Sr4YSc7O16 (Pm)

This crystal was modelled from SrY2O4 (Pnma) by replacing 87.5% of the Y by Sc in an ordered pattern.

Method
r2SCAN: meta-GGA DFT, gave the structure
PBEsol: plane-wave DFT, relaxed for itself

Computing times, on virtual CPUs of a shared AMD EPYC server
Method | k-points | One run
r2SCAN | 2×7×2 | 2.1 min on 1 CPU
PBEsol | 2×7×2 | 92 s on 1 CPU
r2SCAN+D3(BJ)-ATM | 2×7×2 | 64 s on 1 CPU
HSE06 | 2×5×2 | 2.6 min on 2 CPUs
One run is the wall time to compute the 28-atom cell from scratch, at fixed geometry with those k-points, plus any analysis of its bands, orbitals and charges, which differs between methods. Semilocal runs correct the energies, forces and stresses of HSE06 for a coarse k-mesh, and a single run's time leaves them out.

Structure
The crystal is monoclinic (Pm). Its primitive cell in extended XYZ format, in Å:
28
Lattice="9.7663 0 -0.0391 0 3.2154 0 -0.0464 0 11.3682" pbc="T T T"
O 5.611 0.804 0.827
O 4.11 2.412 10.527
O 8.989 2.412 6.488
O 0.695 0.804 4.874
O 7.756 0.804 3.794
O 1.894 2.412 7.566
O 6.875 2.412 9.572
O 2.855 0.804 1.777
O 8.639 0.804 0.212
O 1.069 2.412 11.142
O 6.071 2.412 5.826
O 3.734 0.804 5.295
O 9.466 0.804 8.885
O 0.227 2.412 2.468
O 5.128 2.412 3.159
O 4.717 0.804 8.204
Sr 7.241 0.804 7.41
Sr 2.457 2.412 3.86
Sr 7.383 2.412 1.707
Sr 2.327 0.804 9.685
Sc 5.543 0.804 10.126
Sc 4.214 2.412 1.228
Sc 9.07 2.412 4.405
Sc 0.589 0.804 6.963
Sc 5.676 0.804 4.394
Sc 8.94 2.412 10.137
Sc 0.75 0.804 1.21
Y 4.053 2.412 6.865

Properties
Property | r2SCAN | PBEsol
Band gap (eV) | 4.03 | 3.44
Formation energy (eV/atom) | −3.645 | −3.432
Volume per atom (Å³) | 12.75 | 12.52
Mean static permittivity | 18.9 | 20.4

In r2SCAN the gap is direct; the valence edge is mainly O p; the conduction edge is mainly Sc d and Sr d.

Stability
At 0 K, r2SCAN finds no imaginary vibration at the zone centre. Its r2SCAN energy of mixing from SrY2O4 and SrSc2O4 in the Pnma structure is +12 meV/atom.